Relaxed structures: In6P3AsSb2

A uniaxial stress strained In6P3AsSb2 along [0001]. Positive strain is tensile. The atoms and the rest of the lattice relaxed, so that the only stress is the imposed one.

In6P3AsSb2 (P3m1), relaxed in r2SCAN (VASP):
{"group": "P3m1", "cell": {"a": 4.35, "c": 21.406}, "sites": [["As", "1a", 0, 0, 0.9583], ["In", "1a", 0, 0, 0.3395], ["In", "1a", 0, 0, 0.8346], ["In", "1b", "1/3", "2/3", 0.4947], ["In", "1b", "1/3", "2/3", 0.9988], ["In", "1c", "2/3", "1/3", 0.1545], ["In", "1c", "2/3", "1/3", 0.6797], ["P", "1a", 0, 0, 0.4587], ["P", "1b", "1/3", "2/3", 0.1187], ["P", "1c", "2/3", "1/3", 0.7988], ["Sb", "1b", "1/3", "2/3", 0.6269], ["Sb", "1c", "2/3", "1/3", 0.2868]]}

In6P3AsSb2 (P3m1), relaxed in PBEsol (VASP):
{"group": "P3m1", "cell": {"a": 4.33, "c": 21.302}, "sites": [["As", "1a", 0, 0, 0.9583], ["In", "1a", 0, 0, 0.3396], ["In", "1a", 0, 0, 0.8344], ["In", "1b", "1/3", "2/3", 0.4945], ["In", "1b", "1/3", "2/3", 0.9989], ["In", "1c", "2/3", "1/3", 0.1545], ["In", "1c", "2/3", "1/3", 0.6797], ["P", "1a", 0, 0, 0.4589], ["P", "1b", "1/3", "2/3", 0.1189], ["P", "1c", "2/3", "1/3", 0.7988], ["Sb", "1b", "1/3", "2/3", 0.6267], ["Sb", "1c", "2/3", "1/3", 0.2867]]}

In6P3AsSb2 (P3m1), relaxed in OFR2 (VASP):
{"group": "P3m1", "cell": {"a": 4.326, "c": 21.279}, "sites": [["As", "1a", 0, 0, 0.9583], ["In", "1a", 0, 0, 0.3395], ["In", "1a", 0, 0, 0.8346], ["In", "1b", "1/3", "2/3", 0.4947], ["In", "1b", "1/3", "2/3", 0.9987], ["In", "1c", "2/3", "1/3", 0.1546], ["In", "1c", "2/3", "1/3", 0.6796], ["P", "1a", 0, 0, 0.4589], ["P", "1b", "1/3", "2/3", 0.1188], ["P", "1c", "2/3", "1/3", 0.7989], ["Sb", "1b", "1/3", "2/3", 0.6267], ["Sb", "1c", "2/3", "1/3", 0.2867]]}

In6P3AsSb2 (P3m1), -1% uniaxial strain along [0001], relaxed in r2SCAN (VASP):
{"group": "P3m1", "cell": {"a": 4.361, "c": 21.193}, "sites": [["As", "1a", 0, 0, 0.9587], ["In", "1a", 0, 0, 0.3392], ["In", "1a", 0, 0, 0.8343], ["In", "1b", "1/3", "2/3", 0.4943], ["In", "1b", "1/3", "2/3", 0.9984], ["In", "1c", "2/3", "1/3", 0.1542], ["In", "1c", "2/3", "1/3", 0.6794], ["P", "1a", 0, 0, 0.4591], ["P", "1b", "1/3", "2/3", 0.119], ["P", "1c", "2/3", "1/3", 0.7992], ["Sb", "1b", "1/3", "2/3", 0.6271], ["Sb", "1c", "2/3", "1/3", 0.2871]]}

In6P3AsSb2 (P3m1), -1% uniaxial strain along [0001], relaxed in PBEsol (VASP):
{"group": "P3m1", "cell": {"a": 4.34, "c": 21.089}, "sites": [["As", "1a", 0, 0, 0.9586], ["In", "1a", 0, 0, 0.3393], ["In", "1a", 0, 0, 0.8341], ["In", "1b", "1/3", "2/3", 0.4941], ["In", "1b", "1/3", "2/3", 0.9985], ["In", "1c", "2/3", "1/3", 0.1541], ["In", "1c", "2/3", "1/3", 0.6794], ["P", "1a", 0, 0, 0.4593], ["P", "1b", "1/3", "2/3", 0.1192], ["P", "1c", "2/3", "1/3", 0.7993], ["Sb", "1b", "1/3", "2/3", 0.627], ["Sb", "1c", "2/3", "1/3", 0.287]]}

In6P3AsSb2 (P3m1), -1% uniaxial strain along [0001], relaxed in OFR2 (VASP):
{"group": "P3m1", "cell": {"a": 4.338, "c": 21.065}, "sites": [["As", "1a", 0, 0, 0.9587], ["In", "1a", 0, 0, 0.3391], ["In", "1a", 0, 0, 0.8342], ["In", "1b", "1/3", "2/3", 0.4943], ["In", "1b", "1/3", "2/3", 0.9983], ["In", "1c", "2/3", "1/3", 0.1542], ["In", "1c", "2/3", "1/3", 0.6793], ["P", "1a", 0, 0, 0.4593], ["P", "1b", "1/3", "2/3", 0.1192], ["P", "1c", "2/3", "1/3", 0.7994], ["Sb", "1b", "1/3", "2/3", 0.6271], ["Sb", "1c", "2/3", "1/3", 0.287]]}

In6P3AsSb2 (P3m1), +1% uniaxial strain along [0001], relaxed in r2SCAN (VASP):
{"group": "P3m1", "cell": {"a": 4.34, "c": 21.621}, "sites": [["As", "1a", 0, 0, 0.9579], ["In", "1a", 0, 0, 0.3398], ["In", "1a", 0, 0, 0.8349], ["In", "1b", "1/3", "2/3", 0.495], ["In", "1b", "1/3", "2/3", 0.9991], ["In", "1c", "2/3", "1/3", 0.1549], ["In", "1c", "2/3", "1/3", 0.68], ["P", "1a", 0, 0, 0.4584], ["P", "1b", "1/3", "2/3", 0.1183], ["P", "1c", "2/3", "1/3", 0.7984], ["Sb", "1b", "1/3", "2/3", 0.6266], ["Sb", "1c", "2/3", "1/3", 0.2866]]}

In6P3AsSb2 (P3m1), +1% uniaxial strain along [0001], relaxed in PBEsol (VASP):
{"group": "P3m1", "cell": {"a": 4.319, "c": 21.515}, "sites": [["As", "1a", 0, 0, 0.9579], ["In", "1a", 0, 0, 0.3399], ["In", "1a", 0, 0, 0.8347], ["In", "1b", "1/3", "2/3", 0.4949], ["In", "1b", "1/3", "2/3", 0.9992], ["In", "1c", "2/3", "1/3", 0.1549], ["In", "1c", "2/3", "1/3", 0.68], ["P", "1a", 0, 0, 0.4585], ["P", "1b", "1/3", "2/3", 0.1185], ["P", "1c", "2/3", "1/3", 0.7984], ["Sb", "1b", "1/3", "2/3", 0.6264], ["Sb", "1c", "2/3", "1/3", 0.2865]]}

In6P3AsSb2 (P3m1), +1% uniaxial strain along [0001], relaxed in OFR2 (VASP):
{"group": "P3m1", "cell": {"a": 4.314, "c": 21.491}, "sites": [["As", "1a", 0, 0, 0.9579], ["In", "1a", 0, 0, 0.3398], ["In", "1a", 0, 0, 0.8349], ["In", "1b", "1/3", "2/3", 0.4951], ["In", "1b", "1/3", "2/3", 0.999], ["In", "1c", "2/3", "1/3", 0.155], ["In", "1c", "2/3", "1/3", 0.6798], ["P", "1a", 0, 0, 0.4585], ["P", "1b", "1/3", "2/3", 0.1185], ["P", "1c", "2/3", "1/3", 0.7984], ["Sb", "1b", "1/3", "2/3", 0.6265], ["Sb", "1c", "2/3", "1/3", 0.2865]]}

In6P3AsSb2 (P3m1), +2% uniaxial strain along [0001], relaxed in r2SCAN (VASP):
{"group": "P3m1", "cell": {"a": 4.331, "c": 21.835}, "sites": [["As", "1a", 0, 0, 0.9576], ["In", "1a", 0, 0, 0.3401], ["In", "1a", 0, 0, 0.8352], ["In", "1b", "1/3", "2/3", 0.4953], ["In", "1b", "1/3", "2/3", 0.9994], ["In", "1c", "2/3", "1/3", 0.1552], ["In", "1c", "2/3", "1/3", 0.6803], ["P", "1a", 0, 0, 0.4581], ["P", "1b", "1/3", "2/3", 0.118], ["P", "1c", "2/3", "1/3", 0.798], ["Sb", "1b", "1/3", "2/3", 0.6264], ["Sb", "1c", "2/3", "1/3", 0.2864]]}

In6P3AsSb2 (P3m1), +2% uniaxial strain along [0001], relaxed in PBEsol (VASP):
{"group": "P3m1", "cell": {"a": 4.31, "c": 21.728}, "sites": [["As", "1a", 0, 0, 0.9576], ["In", "1a", 0, 0, 0.3402], ["In", "1a", 0, 0, 0.835], ["In", "1b", "1/3", "2/3", 0.4952], ["In", "1b", "1/3", "2/3", 0.9996], ["In", "1c", "2/3", "1/3", 0.1552], ["In", "1c", "2/3", "1/3", 0.6803], ["P", "1a", 0, 0, 0.4581], ["P", "1b", "1/3", "2/3", 0.1182], ["P", "1c", "2/3", "1/3", 0.798], ["Sb", "1b", "1/3", "2/3", 0.6262], ["Sb", "1c", "2/3", "1/3", 0.2863]]}

In6P3AsSb2 (P3m1), +2% uniaxial strain along [0001], relaxed in OFR2 (VASP):
{"group": "P3m1", "cell": {"a": 4.309, "c": 21.704}, "sites": [["As", "1a", 0, 0, 0.9576], ["In", "1a", 0, 0, 0.3401], ["In", "1a", 0, 0, 0.8351], ["In", "1b", "1/3", "2/3", 0.4954], ["In", "1b", "1/3", "2/3", 0.9994], ["In", "1c", "2/3", "1/3", 0.1554], ["In", "1c", "2/3", "1/3", 0.68], ["P", "1a", 0, 0, 0.4582], ["P", "1b", "1/3", "2/3", 0.1182], ["P", "1c", "2/3", "1/3", 0.798], ["Sb", "1b", "1/3", "2/3", 0.6262], ["Sb", "1c", "2/3", "1/3", 0.2864]]}

In6P3AsSb2 (P3m1), +2% uniaxial strain along [0001], other dimensions held, relaxed in r2SCAN (VASP):
{"group": "P3m1", "cell": {"a": 4.35, "c": 21.835}, "sites": [["As", "1a", 0, 0, 0.9578], ["In", "1a", 0, 0, 0.34], ["In", "1a", 0, 0, 0.8351], ["In", "1b", "1/3", "2/3", 0.4952], ["In", "1b", "1/3", "2/3", 0.9992], ["In", "1c", "2/3", "1/3", 0.1551], ["In", "1c", "2/3", "1/3", 0.6801], ["P", "1a", 0, 0, 0.4581], ["P", "1b", "1/3", "2/3", 0.1181], ["P", "1c", "2/3", "1/3", 0.7981], ["Sb", "1b", "1/3", "2/3", 0.6266], ["Sb", "1c", "2/3", "1/3", 0.2866]]}

In6P3AsSb2 (P3m1), +2% uniaxial strain along [0001], other dimensions held, relaxed in PBEsol (VASP):
{"group": "P3m1", "cell": {"a": 4.33, "c": 21.728}, "sites": [["As", "1a", 0, 0, 0.9577], ["In", "1a", 0, 0, 0.3401], ["In", "1a", 0, 0, 0.8349], ["In", "1b", "1/3", "2/3", 0.4951], ["In", "1b", "1/3", "2/3", 0.9994], ["In", "1c", "2/3", "1/3", 0.1552], ["In", "1c", "2/3", "1/3", 0.6801], ["P", "1a", 0, 0, 0.4582], ["P", "1b", "1/3", "2/3", 0.1183], ["P", "1c", "2/3", "1/3", 0.7981], ["Sb", "1b", "1/3", "2/3", 0.6264], ["Sb", "1c", "2/3", "1/3", 0.2865]]}

In6P3AsSb2 (P3m1), +2% uniaxial strain along [0001], other dimensions held, relaxed in OFR2 (VASP):
{"group": "P3m1", "cell": {"a": 4.326, "c": 21.704}, "sites": [["As", "1a", 0, 0, 0.9577], ["In", "1a", 0, 0, 0.34], ["In", "1a", 0, 0, 0.835], ["In", "1b", "1/3", "2/3", 0.4954], ["In", "1b", "1/3", "2/3", 0.9992], ["In", "1c", "2/3", "1/3", 0.1553], ["In", "1c", "2/3", "1/3", 0.6798], ["P", "1a", 0, 0, 0.4583], ["P", "1b", "1/3", "2/3", 0.1183], ["P", "1c", "2/3", "1/3", 0.798], ["Sb", "1b", "1/3", "2/3", 0.6264], ["Sb", "1c", "2/3", "1/3", 0.2866]]}
